Relaxed structures: Pt2SSe2Te

One point defect at a time was put into Pt2SSe2Te: Te vacancy; Te-on-Pt antisite (next to 1 S, 3 Se and 2 Te). The perfect cell has 36 atoms. Its lattice was held, and the atoms relaxed.

A neutral Te vacancy in Pt2SSe2Te (Cm), 36-atom cell, relaxed in PBEsol:
35
Lattice="2.7862 5.6702 5.3318 -2.7862 5.6702 -5.3318 -11.814 0 0.8408" pbc="T T T"
S -4.813 5.715 -4.001
Te -7.944 5.647 -3.287
Pt -4.424 7.56 -2.571
Pt -4.393 3.798 -2.504
Pt -10.261 5.66 -2.022
Se -6.598 3.773 -1.184
Se -6.662 7.56 -1.141
Se -3.849 1.89 -0.95
Se -3.864 5.719 -0.994
Se -3.864 9.401 -0.994
Se -12.542 1.89 -0.774
Se -12.445 5.693 -0.7
Se -12.445 9.427 -0.7
Se -9.786 3.725 -0.464
Se -9.668 7.56 -0.487
Pt -0.106 0.085 -0.038
Pt -0.106 3.695 -0.038
Pt -5.936 1.89 0.415
Pt -5.962 5.683 0.387
Pt -5.962 9.438 0.387
Pt -11.787 7.56 0.876
S -2.027 3.735 1.33
S -2 7.56 1.36
Te 0.732 5.552 1.615
Te 0.732 9.569 1.615
S -7.893 1.89 1.829
S -7.936 5.651 1.798
S -7.936 9.469 1.798
Te -5.158 3.803 2.045
Te -5.168 7.56 2.052
Pt -1.606 5.652 2.828
Pt -7.475 3.79 3.31
Pt -7.524 7.56 3.268
Se -3.812 5.677 4.148
Se -7 5.725 4.868

A neutral Te-on-Pt antisite (next to 1 S, 3 Se and 2 Te) in Pt2SSe2Te (Cm), 36-atom cell, relaxed in PBEsol:
36
Lattice="2.7862 5.6702 5.3318 -2.7862 5.6702 -5.3318 -11.814 0 0.8408" pbc="T T T"
S -5.105 5.67 -3.821
Te -7.928 5.67 -3.218
Pt -4.407 3.775 -2.456
Pt -4.407 7.565 -2.456
Pt -10.29 5.67 -2.043
Se -6.589 3.77 -1.14
Se -6.589 7.57 -1.14
Se -12.6 2.116 -1.001
Se -12.6 9.224 -1.001
Se -3.813 1.887 -0.918
Se -3.829 5.67 -0.904
Se -3.813 9.454 -0.918
Se -12.529 5.67 -0.711
Se -9.735 3.792 -0.489
Se -9.735 7.548 -0.489
Pt -0.056 3.79 -0.022
Pt -0.056 7.55 -0.022
Pt -5.902 1.885 0.436
Pt -5.918 5.67 0.431
Pt -5.902 9.455 0.436
S -2.05 3.792 1.369
S -2.05 7.548 1.369
Te 0.753 5.67 1.615
Te 0.77 1.919 1.672
Te 0.77 9.421 1.672
S -7.892 1.878 1.788
S -7.909 5.67 1.766
S -7.892 9.463 1.788
Te -5.107 3.784 2.082
Te -5.107 7.556 2.082
Pt -1.58 5.67 2.856
Pt -7.468 3.755 3.247
Pt -7.468 7.586 3.247
Se -3.788 5.67 4.182
Se -6.847 5.67 4.77
Te 2.523 5.67 5.147
